Relaxed structures: MoSTe

In MoSTe, every Mo atom was replaced by Nb, W or Re. Each began in the structure of MoSTe, and the atoms and the lattice relaxed within its symmetry.

NbSTe (P-3m1), relaxed in PBE+D3(BJ) (VASP):
{"group": "P-3m1", "cell": {"a": 3.41, "c": 25.696}, "sites": [["Nb", "2d", "1/3", "2/3", 0.1355], ["Nb", "2d", "1/3", "2/3", 0.6135], ["S", "2d", "1/3", "2/3", 0.3267], ["S", "2d", "1/3", "2/3", 0.4453], ["Te", "2d", "1/3", "2/3", 0.788], ["Te", "2d", "1/3", "2/3", 0.9408]]}

WSTe (P-3m1), relaxed in PBE+D3(BJ) (VASP):
{"group": "P-3m1", "cell": {"a": 3.313, "c": 25.972}, "sites": [["S", "2d", "1/3", "2/3", 0.3265], ["S", "2d", "1/3", "2/3", 0.4436], ["Te", "2d", "1/3", "2/3", 0.7912], ["Te", "2d", "1/3", "2/3", 0.9381], ["W", "2d", "1/3", "2/3", 0.1353], ["W", "2d", "1/3", "2/3", 0.6149]]}

NbSTe (P-3m1), held on the lattice of MoSTe, relaxed in PBE+D3(BJ) (VASP):
{"group": "P-3m1", "cell": {"a": 3.311, "c": 25.829}, "sites": [["Nb", "2d", "1/3", "2/3", 0.1377], ["Nb", "2d", "1/3", "2/3", 0.6126], ["S", "2d", "1/3", "2/3", 0.3269], ["S", "2d", "1/3", "2/3", 0.4473], ["Te", "2d", "1/3", "2/3", 0.7835], ["Te", "2d", "1/3", "2/3", 0.9407]]}
